Relaxed structures: La3LuSc2O9

Biaxial strain was applied to La3LuSc2O9 in the (0001) plane. Positive strain is tensile. The atoms and the rest of the lattice relaxed, so that the only stress is the imposed one.

La3LuSc2O9 (P3m1), unstable to distortion according to a learned potential, relaxed in PBEsol (VASP):
{"group": "P3m1", "cell": {"a": 3.704, "c": 17.31}, "sites": [["La", "1b", "1/3", "2/3", 0.7335], ["La", "1c", "2/3", "1/3", 0.2656], ["La", "1c", "2/3", "1/3", 0.9226], ["Lu", "1b", "1/3", "2/3", 0.092], ["O", "1a", 0, 0, 0.0085], ["O", "1a", 0, 0, 0.3505], ["O", "1a", 0, 0, 0.6418], ["O", "1b", "1/3", "2/3", 0.2196], ["O", "1b", "1/3", "2/3", 0.5436], ["O", "1b", "1/3", "2/3", 0.8765], ["O", "1c", "2/3", "1/3", 0.1206], ["O", "1c", "2/3", "1/3", 0.4518], ["O", "1c", "2/3", "1/3", 0.7748], ["Sc", "1b", "1/3", "2/3", 0.4283], ["Sc", "1c", "2/3", "1/3", 0.5702]]}

La3LuSc2O9 (P3m1), unstable to distortion according to a learned potential, relaxed in r2SCAN (VASP):
{"group": "P3m1", "cell": {"a": 3.722, "c": 17.555}, "sites": [["La", "1b", "1/3", "2/3", 0.7337], ["La", "1c", "2/3", "1/3", 0.2652], ["La", "1c", "2/3", "1/3", 0.9228], ["Lu", "1b", "1/3", "2/3", 0.0924], ["O", "1a", 0, 0, 0.0093], ["O", "1a", 0, 0, 0.3506], ["O", "1a", 0, 0, 0.6415], ["O", "1b", "1/3", "2/3", 0.2195], ["O", "1b", "1/3", "2/3", 0.5428], ["O", "1b", "1/3", "2/3", 0.8771], ["O", "1c", "2/3", "1/3", 0.1208], ["O", "1c", "2/3", "1/3", 0.452], ["O", "1c", "2/3", "1/3", 0.7745], ["Sc", "1b", "1/3", "2/3", 0.4283], ["Sc", "1c", "2/3", "1/3", 0.5697]]}

La3LuSc2O9 (P3m1), -1% biaxial strain in the (0001) plane, relaxed in HSE06 (VASP):
{"group": "P3m1", "cell": {"a": 3.677, "c": 17.792}, "sites": [["La", "1b", "1/3", "2/3", 0.7337], ["La", "1c", "2/3", "1/3", 0.265], ["La", "1c", "2/3", "1/3", 0.9221], ["Lu", "1b", "1/3", "2/3", 0.0922], ["O", "1a", 0, 0, 0.0088], ["O", "1a", 0, 0, 0.3508], ["O", "1a", 0, 0, 0.6419], ["O", "1b", "1/3", "2/3", 0.2194], ["O", "1b", "1/3", "2/3", 0.5422], ["O", "1b", "1/3", "2/3", 0.8766], ["O", "1c", "2/3", "1/3", 0.1217], ["O", "1c", "2/3", "1/3", 0.4529], ["O", "1c", "2/3", "1/3", 0.7748], ["Sc", "1b", "1/3", "2/3", 0.4286], ["Sc", "1c", "2/3", "1/3", 0.5694]]}

La3LuSc2O9 (P3m1), -1% biaxial strain in the (0001) plane, relaxed in PBEsol (VASP):
{"group": "P3m1", "cell": {"a": 3.667, "c": 17.52}, "sites": [["La", "1b", "1/3", "2/3", 0.7335], ["La", "1c", "2/3", "1/3", 0.2655], ["La", "1c", "2/3", "1/3", 0.9226], ["Lu", "1b", "1/3", "2/3", 0.0919], ["O", "1a", 0, 0, 0.0087], ["O", "1a", 0, 0, 0.3507], ["O", "1a", 0, 0, 0.6419], ["O", "1b", "1/3", "2/3", 0.219], ["O", "1b", "1/3", "2/3", 0.543], ["O", "1b", "1/3", "2/3", 0.8759], ["O", "1c", "2/3", "1/3", 0.1212], ["O", "1c", "2/3", "1/3", 0.4522], ["O", "1c", "2/3", "1/3", 0.7756], ["Sc", "1b", "1/3", "2/3", 0.4283], ["Sc", "1c", "2/3", "1/3", 0.5701]]}

La3LuSc2O9 (P3m1), -1% biaxial strain in the (0001) plane, relaxed in r2SCAN (VASP):
{"group": "P3m1", "cell": {"a": 3.684, "c": 17.766}, "sites": [["La", "1b", "1/3", "2/3", 0.7335], ["La", "1c", "2/3", "1/3", 0.2651], ["La", "1c", "2/3", "1/3", 0.9229], ["Lu", "1b", "1/3", "2/3", 0.0923], ["O", "1a", 0, 0, 0.0095], ["O", "1a", 0, 0, 0.3508], ["O", "1a", 0, 0, 0.6415], ["O", "1b", "1/3", "2/3", 0.2189], ["O", "1b", "1/3", "2/3", 0.5423], ["O", "1b", "1/3", "2/3", 0.8766], ["O", "1c", "2/3", "1/3", 0.1213], ["O", "1c", "2/3", "1/3", 0.4524], ["O", "1c", "2/3", "1/3", 0.7751], ["Sc", "1b", "1/3", "2/3", 0.4282], ["Sc", "1c", "2/3", "1/3", 0.5695]]}

La3LuSc2O9 (P3m1), -2% biaxial strain in the (0001) plane, relaxed in HSE06 (VASP):
{"group": "P3m1", "cell": {"a": 3.64, "c": 17.999}, "sites": [["La", "1b", "1/3", "2/3", 0.7333], ["La", "1c", "2/3", "1/3", 0.265], ["La", "1c", "2/3", "1/3", 0.9223], ["Lu", "1b", "1/3", "2/3", 0.0921], ["O", "1a", 0, 0, 0.0091], ["O", "1a", 0, 0, 0.351], ["O", "1a", 0, 0, 0.6418], ["O", "1b", "1/3", "2/3", 0.2189], ["O", "1b", "1/3", "2/3", 0.5417], ["O", "1b", "1/3", "2/3", 0.8762], ["O", "1c", "2/3", "1/3", 0.1222], ["O", "1c", "2/3", "1/3", 0.4532], ["O", "1c", "2/3", "1/3", 0.7753], ["Sc", "1b", "1/3", "2/3", 0.4285], ["Sc", "1c", "2/3", "1/3", 0.5692]]}

La3LuSc2O9 (P3m1), -2% biaxial strain in the (0001) plane, relaxed in PBEsol (VASP):
{"group": "P3m1", "cell": {"a": 3.63, "c": 17.733}, "sites": [["La", "1b", "1/3", "2/3", 0.7334], ["La", "1c", "2/3", "1/3", 0.2654], ["La", "1c", "2/3", "1/3", 0.9227], ["Lu", "1b", "1/3", "2/3", 0.0918], ["O", "1a", 0, 0, 0.009], ["O", "1a", 0, 0, 0.3508], ["O", "1a", 0, 0, 0.6419], ["O", "1b", "1/3", "2/3", 0.2184], ["O", "1b", "1/3", "2/3", 0.5425], ["O", "1b", "1/3", "2/3", 0.8754], ["O", "1c", "2/3", "1/3", 0.1218], ["O", "1c", "2/3", "1/3", 0.4525], ["O", "1c", "2/3", "1/3", 0.7763], ["Sc", "1b", "1/3", "2/3", 0.4282], ["Sc", "1c", "2/3", "1/3", 0.5699]]}

La3LuSc2O9 (P3m1), -2% biaxial strain in the (0001) plane, relaxed in r2SCAN (VASP):
{"group": "P3m1", "cell": {"a": 3.647, "c": 17.975}, "sites": [["La", "1b", "1/3", "2/3", 0.7332], ["La", "1c", "2/3", "1/3", 0.2651], ["La", "1c", "2/3", "1/3", 0.923], ["Lu", "1b", "1/3", "2/3", 0.092], ["O", "1a", 0, 0, 0.0098], ["O", "1a", 0, 0, 0.3511], ["O", "1a", 0, 0, 0.6415], ["O", "1b", "1/3", "2/3", 0.2183], ["O", "1b", "1/3", "2/3", 0.5419], ["O", "1b", "1/3", "2/3", 0.8761], ["O", "1c", "2/3", "1/3", 0.1218], ["O", "1c", "2/3", "1/3", 0.4527], ["O", "1c", "2/3", "1/3", 0.7758], ["Sc", "1b", "1/3", "2/3", 0.4282], ["Sc", "1c", "2/3", "1/3", 0.5695]]}

La3LuSc2O9 (P3m1), -3% biaxial strain in the (0001) plane, relaxed in HSE06 (VASP):
{"group": "P3m1", "cell": {"a": 3.603, "c": 18.21}, "sites": [["La", "1b", "1/3", "2/3", 0.7329], ["La", "1c", "2/3", "1/3", 0.2652], ["La", "1c", "2/3", "1/3", 0.9226], ["Lu", "1b", "1/3", "2/3", 0.0919], ["O", "1a", 0, 0, 0.0094], ["O", "1a", 0, 0, 0.3513], ["O", "1a", 0, 0, 0.6417], ["O", "1b", "1/3", "2/3", 0.2185], ["O", "1b", "1/3", "2/3", 0.5413], ["O", "1b", "1/3", "2/3", 0.8759], ["O", "1c", "2/3", "1/3", 0.1227], ["O", "1c", "2/3", "1/3", 0.4534], ["O", "1c", "2/3", "1/3", 0.7758], ["Sc", "1b", "1/3", "2/3", 0.4283], ["Sc", "1c", "2/3", "1/3", 0.5691]]}

La3LuSc2O9 (P3m1), -3% biaxial strain in the (0001) plane, relaxed in PBEsol (VASP):
{"group": "P3m1", "cell": {"a": 3.593, "c": 17.949}, "sites": [["La", "1b", "1/3", "2/3", 0.7331], ["La", "1c", "2/3", "1/3", 0.2655], ["La", "1c", "2/3", "1/3", 0.9228], ["Lu", "1b", "1/3", "2/3", 0.0917], ["O", "1a", 0, 0, 0.0094], ["O", "1a", 0, 0, 0.3511], ["O", "1a", 0, 0, 0.6418], ["O", "1b", "1/3", "2/3", 0.2177], ["O", "1b", "1/3", "2/3", 0.5419], ["O", "1b", "1/3", "2/3", 0.875], ["O", "1c", "2/3", "1/3", 0.1224], ["O", "1c", "2/3", "1/3", 0.4529], ["O", "1c", "2/3", "1/3", 0.777], ["Sc", "1b", "1/3", "2/3", 0.428], ["Sc", "1c", "2/3", "1/3", 0.5697]]}

La3LuSc2O9 (P3m1), -3% biaxial strain in the (0001) plane, relaxed in r2SCAN (VASP):
{"group": "P3m1", "cell": {"a": 3.609, "c": 18.189}, "sites": [["La", "1b", "1/3", "2/3", 0.7329], ["La", "1c", "2/3", "1/3", 0.2651], ["La", "1c", "2/3", "1/3", 0.9232], ["Lu", "1b", "1/3", "2/3", 0.0918], ["O", "1a", 0, 0, 0.0101], ["O", "1a", 0, 0, 0.3513], ["O", "1a", 0, 0, 0.6415], ["O", "1b", "1/3", "2/3", 0.2178], ["O", "1b", "1/3", "2/3", 0.5414], ["O", "1b", "1/3", "2/3", 0.8758], ["O", "1c", "2/3", "1/3", 0.1223], ["O", "1c", "2/3", "1/3", 0.4531], ["O", "1c", "2/3", "1/3", 0.7764], ["Sc", "1b", "1/3", "2/3", 0.428], ["Sc", "1c", "2/3", "1/3", 0.5693]]}

La3LuSc2O9 (P3m1), -3% biaxial strain in the (0001) plane, other dimensions held, relaxed in HSE06 (VASP):
{"group": "P3m1", "cell": {"a": 3.603, "c": 17.591}, "sites": [["La", "1b", "1/3", "2/3", 0.733], ["La", "1c", "2/3", "1/3", 0.2654], ["La", "1c", "2/3", "1/3", 0.9223], ["Lu", "1b", "1/3", "2/3", 0.0909], ["O", "1a", 0, 0, 0.0092], ["O", "1a", 0, 0, 0.3516], ["O", "1a", 0, 0, 0.6421], ["O", "1b", "1/3", "2/3", 0.2185], ["O", "1b", "1/3", "2/3", 0.5428], ["O", "1b", "1/3", "2/3", 0.8753], ["O", "1c", "2/3", "1/3", 0.122], ["O", "1c", "2/3", "1/3", 0.4525], ["O", "1c", "2/3", "1/3", 0.7767], ["Sc", "1b", "1/3", "2/3", 0.4276], ["Sc", "1c", "2/3", "1/3", 0.5702]]}

La3LuSc2O9 (P3m1), -3% biaxial strain in the (0001) plane, other dimensions held, relaxed in PBEsol (VASP):
{"group": "P3m1", "cell": {"a": 3.593, "c": 17.31}, "sites": [["La", "1b", "1/3", "2/3", 0.7325], ["La", "1c", "2/3", "1/3", 0.2661], ["La", "1c", "2/3", "1/3", 0.9228], ["Lu", "1b", "1/3", "2/3", 0.0908], ["O", "1a", 0, 0, 0.0094], ["O", "1a", 0, 0, 0.3516], ["O", "1a", 0, 0, 0.6419], ["O", "1b", "1/3", "2/3", 0.2182], ["O", "1b", "1/3", "2/3", 0.5436], ["O", "1b", "1/3", "2/3", 0.8746], ["O", "1c", "2/3", "1/3", 0.1217], ["O", "1c", "2/3", "1/3", 0.4517], ["O", "1c", "2/3", "1/3", 0.7772], ["Sc", "1b", "1/3", "2/3", 0.4273], ["Sc", "1c", "2/3", "1/3", 0.5707]]}

La3LuSc2O9 (P3m1), -3% biaxial strain in the (0001) plane, other dimensions held, relaxed in r2SCAN (VASP):
{"group": "P3m1", "cell": {"a": 3.609, "c": 17.555}, "sites": [["La", "1b", "1/3", "2/3", 0.7326], ["La", "1c", "2/3", "1/3", 0.2657], ["La", "1c", "2/3", "1/3", 0.923], ["Lu", "1b", "1/3", "2/3", 0.0911], ["O", "1a", 0, 0, 0.01], ["O", "1a", 0, 0, 0.3517], ["O", "1a", 0, 0, 0.6416], ["O", "1b", "1/3", "2/3", 0.2181], ["O", "1b", "1/3", "2/3", 0.5429], ["O", "1b", "1/3", "2/3", 0.8752], ["O", "1c", "2/3", "1/3", 0.1218], ["O", "1c", "2/3", "1/3", 0.4519], ["O", "1c", "2/3", "1/3", 0.7768], ["Sc", "1b", "1/3", "2/3", 0.4273], ["Sc", "1c", "2/3", "1/3", 0.5702]]}
